Relaxed structures: In2AlN3

In In2AlN3, one N atom in 18 (site 2 of 6) was replaced by C, O or S. All runs used one cell of 36 atoms, in which the atoms and the lattice relaxed.

C substituting for N (site 2 of 6) in In2AlN3 (P3m1), 1 in 18, relaxed in r2SCAN (VASP):
{"group": "P31m", "cell": {"a": 5.866, "c": 16.779}, "sites": [["Al", "1a", 0, 0, 0.3365], ["Al", "1a", 0, 0, 0.6584], ["Al", "2b", "1/3", "2/3", 0.3369], ["Al", "2b", "1/3", "2/3", 0.6574], ["C", "1a", 0, 0, 0.8725], ["In", "1a", 0, 0, 0.0004], ["In", "2b", "1/3", "2/3", 0.9992], ["In", "3c", 0, 0.6659, 0.1776], ["In", "3c", 0, 0.6672, 0.4986], ["In", "3c", 0, 0.6682, 0.8196], ["N", "1a", 0, 0, 0.2254], ["N", "1a", 0, 0, 0.5474], ["N", "2b", "1/3", "2/3", 0.226], ["N", "2b", "1/3", "2/3", 0.5465], ["N", "2b", "1/3", "2/3", 0.8701], ["N", "3c", 0, 0.6642, 0.6889], ["N", "3c", 0, 0.6646, 0.0495], ["N", "3c", 0, 0.667, 0.3681]]}

C substituting for N (site 2 of 6) in In2AlN3 (P3m1), 1 in 18, relaxed in PBEsol (VASP):
{"group": "P31m", "cell": {"a": 5.856, "c": 16.745}, "sites": [["Al", "1a", 0, 0, 0.3367], ["Al", "1a", 0, 0, 0.659], ["Al", "2b", "1/3", "2/3", 0.3371], ["Al", "2b", "1/3", "2/3", 0.658], ["C", "1a", 0, 0, 0.8725], ["In", "1a", 0, 0, 0], ["In", "2b", "1/3", "2/3", 0.9991], ["In", "3c", 0, 0.6659, 0.1772], ["In", "3c", 0, 0.6672, 0.4985], ["In", "3c", 0, 0.6684, 0.8199], ["N", "1a", 0, 0, 0.2249], ["N", "1a", 0, 0, 0.5473], ["N", "2b", "1/3", "2/3", 0.2256], ["N", "2b", "1/3", "2/3", 0.5464], ["N", "2b", "1/3", "2/3", 0.8702], ["N", "3c", 0, 0.6642, 0.6893], ["N", "3c", 0, 0.6648, 0.0493], ["N", "3c", 0, 0.667, 0.3682]]}

O substituting for N (site 2 of 6) in In2AlN3 (P3m1), 1 in 18, relaxed in r2SCAN (VASP):
{"group": "P31m", "cell": {"a": 5.872, "c": 16.793}, "sites": [["Al", "1a", 0, 0, 0.3363], ["Al", "1a", 0, 0, 0.6573], ["Al", "2b", "1/3", "2/3", 0.3366], ["Al", "2b", "1/3", "2/3", 0.6573], ["In", "1a", 0, 0, 0.0048], ["In", "2b", "1/3", "2/3", 0.9998], ["In", "3c", 0, 0.6612, 0.8196], ["In", "3c", 0, 0.6659, 0.1777], ["In", "3c", 0, 0.6668, 0.4981], ["N", "1a", 0, 0, 0.2253], ["N", "1a", 0, 0, 0.5469], ["N", "2b", "1/3", "2/3", 0.2258], ["N", "2b", "1/3", "2/3", 0.5469], ["N", "2b", "1/3", "2/3", 0.8704], ["N", "3c", 0, 0.6648, 0.0485], ["N", "3c", 0, 0.6667, 0.368], ["N", "3c", 0, 0.6678, 0.6895], ["O", "1a", 0, 0, 0.8717]]}

O substituting for N (site 2 of 6) in In2AlN3 (P3m1), 1 in 18, relaxed in PBEsol (VASP):
{"group": "P31m", "cell": {"a": 5.865, "c": 16.752}, "sites": [["Al", "1a", 0, 0, 0.3365], ["Al", "1a", 0, 0, 0.6579], ["Al", "2b", "1/3", "2/3", 0.3368], ["Al", "2b", "1/3", "2/3", 0.6579], ["In", "1a", 0, 0, 0.005], ["In", "2b", "1/3", "2/3", 0.9998], ["In", "3c", 0, 0.6611, 0.8198], ["In", "3c", 0, 0.6659, 0.1773], ["In", "3c", 0, 0.6668, 0.498], ["N", "1a", 0, 0, 0.2247], ["N", "1a", 0, 0, 0.5467], ["N", "2b", "1/3", "2/3", 0.2251], ["N", "2b", "1/3", "2/3", 0.5468], ["N", "2b", "1/3", "2/3", 0.8706], ["N", "3c", 0, 0.6646, 0.0482], ["N", "3c", 0, 0.6667, 0.3679], ["N", "3c", 0, 0.6679, 0.69], ["O", "1a", 0, 0, 0.8719]]}

S substituting for N (site 2 of 6) in In2AlN3 (P3m1), 1 in 18, relaxed in r2SCAN (VASP):
{"group": "P31m", "cell": {"a": 5.921, "c": 16.995}, "sites": [["Al", "1a", 0, 0, 0.3359], ["Al", "1a", 0, 0, 0.655], ["Al", "2b", "1/3", "2/3", 0.3379], ["Al", "2b", "1/3", "2/3", 0.652], ["In", "1a", 0, 0, 0.0258], ["In", "2b", "1/3", "2/3", 0.0008], ["In", "3c", 0, 0.6257, 0.8125], ["In", "3c", 0, 0.6611, 0.1814], ["In", "3c", 0, 0.6685, 0.4967], ["N", "1a", 0, 0, 0.2253], ["N", "1a", 0, 0, 0.5457], ["N", "2b", "1/3", "2/3", 0.2287], ["N", "2b", "1/3", "2/3", 0.5431], ["N", "2b", "1/3", "2/3", 0.871], ["N", "3c", 0, 0.6549, 0.0531], ["N", "3c", 0, 0.6642, 0.6848], ["N", "3c", 0, 0.6678, 0.3679], ["S", "1a", 0, 0, 0.876]]}

S substituting for N (site 2 of 6) in In2AlN3 (P3m1), 1 in 18, relaxed in PBEsol (VASP):
{"group": "P31m", "cell": {"a": 5.911, "c": 16.95}, "sites": [["Al", "1a", 0, 0, 0.3361], ["Al", "1a", 0, 0, 0.6557], ["Al", "2b", "1/3", "2/3", 0.3383], ["Al", "2b", "1/3", "2/3", 0.6525], ["In", "1a", 0, 0, 0.0256], ["In", "2b", "1/3", "2/3", 0.0007], ["In", "3c", 0, 0.6257, 0.8127], ["In", "3c", 0, 0.661, 0.1811], ["In", "3c", 0, 0.6686, 0.4966], ["N", "1a", 0, 0, 0.2246], ["N", "1a", 0, 0, 0.5456], ["N", "2b", "1/3", "2/3", 0.2283], ["N", "2b", "1/3", "2/3", 0.5429], ["N", "2b", "1/3", "2/3", 0.8712], ["N", "3c", 0, 0.6547, 0.0528], ["N", "3c", 0, 0.6642, 0.6851], ["N", "3c", 0, 0.6679, 0.3679], ["S", "1a", 0, 0, 0.8761]]}
